Relaxed structures: Cu2ScAlO4

In Cu2ScAlO4, every Cu atom was replaced by Li or Ag. Each began in the structure of Cu2ScAlO4, and the atoms and the lattice relaxed within its symmetry.

Cu2ScAlO4 (R-3m), relaxed in r2SCAN (VASP):
{"group": "R-3m", "cell": {"a": 3.031, "c": 68.539}, "sites": [["Al", "6c", 0, 0, 0.3737], ["Cu", "3a", 0, 0, 0], ["Cu", "3b", 0, 0, 0.5], ["Cu", "6c", 0, 0, 0.2525], ["O", "6c", 0, 0, 0.0271], ["O", "6c", 0, 0, 0.2257], ["O", "6c", 0, 0, 0.2796], ["O", "6c", 0, 0, 0.4732], ["Sc", "6c", 0, 0, 0.1237]]}

Cu2ScAlO4 (R-3m), relaxed in PBEsol (VASP):
{"group": "R-3m", "cell": {"a": 3.028, "c": 68.178}, "sites": [["Al", "6c", 0, 0, 0.1262], ["Cu", "3a", 0, 0, 0], ["Cu", "3b", 0, 0, 0.5], ["Cu", "6c", 0, 0, 0.2477], ["O", "6c", 0, 0, 0.0268], ["O", "6c", 0, 0, 0.2206], ["O", "6c", 0, 0, 0.2745], ["O", "6c", 0, 0, 0.4729], ["Sc", "6c", 0, 0, 0.3762]]}

Li2ScAlO4 (R-3m), unstable to distortion according to a learned potential, relaxed in PBEsol (VASP):
{"group": "R-3m", "cell": {"a": 3.034, "c": 67.0}, "sites": [["Al", "6c", 0, 0, 0.3738], ["Li", "3a", 0, 0, 0], ["Li", "3b", 0, 0, 0.5], ["Li", "6c", 0, 0, 0.2523], ["O", "6c", 0, 0, 0.0264], ["O", "6c", 0, 0, 0.2261], ["O", "6c", 0, 0, 0.2787], ["O", "6c", 0, 0, 0.4738], ["Sc", "6c", 0, 0, 0.1239]]}

Ag2ScAlO4 (R-3m), relaxed in PBEsol (VASP):
{"group": "R-3m", "cell": {"a": 3.035, "c": 73.738}, "sites": [["Ag", "3a", 0, 0, 0], ["Ag", "3b", 0, 0, 0.5], ["Ag", "6c", 0, 0, 0.2479], ["Al", "6c", 0, 0, 0.126], ["O", "6c", 0, 0, 0.0279], ["O", "6c", 0, 0, 0.2197], ["O", "6c", 0, 0, 0.2758], ["O", "6c", 0, 0, 0.4718], ["Sc", "6c", 0, 0, 0.376]]}
